Relaxed structures: NbS2

Biaxial strain was applied to a sheet of NbS2 in its plane. Positive strain is tensile. Only the atoms relaxed in the strained cells.

A sheet of NbS2, -3% biaxial strain in its plane, relaxed in PBEsol (VASP):
3
Lattice="-3.2231 0.0187 0 1.5953 -2.8007 0 0 0 16.5701" pbc="T T F"
S 0.023 -1.769 6.698
Nb -1.583 -0.83 8.285
S -1.594 -2.69 9.872

A sheet of NbS2, -1.5% biaxial strain in its plane, relaxed in PBEsol (VASP):
3
Lattice="-3.2729 0.019 0 1.62 -2.844 0 0 0 16.5701" pbc="T T F"
S 0.024 -1.797 6.722
Nb -1.607 -0.842 8.285
S -1.618 -2.732 9.848

A sheet of NbS2, +1.5% biaxial strain in its plane, relaxed in PBEsol (VASP):
3
Lattice="-3.3726 0.0196 0 1.6693 -2.9306 0 0 0 16.5701" pbc="T T F"
S 0.024 -1.852 6.766
Nb -1.656 -0.868 8.285
S -1.668 -2.815 9.805

A sheet of NbS2, +3% biaxial strain in its plane, relaxed in PBEsol (VASP):
3
Lattice="-3.4225 0.0199 0 1.694 -2.9739 0 0 0 16.5701" pbc="T T F"
S 0.025 -1.879 6.787
Nb -1.681 -0.881 8.285
S -1.692 -2.857 9.783
